Relaxed structures: Sn2HfTiO6

In Sn2HfTiO6, every Ti atom was replaced by Zr, Nb or Ru. Each began in the structure of Sn2HfTiO6, and the atoms and the lattice relaxed within its symmetry.

Sn2HfTiO6 (Fm-3m), unstable to distortion according to a learned potential, relaxed in PBEsol (VASP):
{"group": "Fm-3m", "cell": {"a": 7.99}, "sites": [["Hf", "4b", 0, 0, 0.5], ["O", "24e", 0, 0, 0.2435], ["Sn", "8c", 0.25, 0.25, 0.25], ["Ti", "4a", 0, 0, 0]]}

Sn2HfZrO6 (Fm-3m), held on the lattice of Sn2HfTiO6, relaxed in PBEsol (VASP):
{"group": "Fm-3m", "cell": {"a": 7.99}, "sites": [["Hf", "4b", 0, 0, 0.5], ["O", "24e", 0, 0, 0.251], ["Sn", "8c", 0.25, 0.25, 0.25], ["Zr", "4a", 0, 0, 0]]}
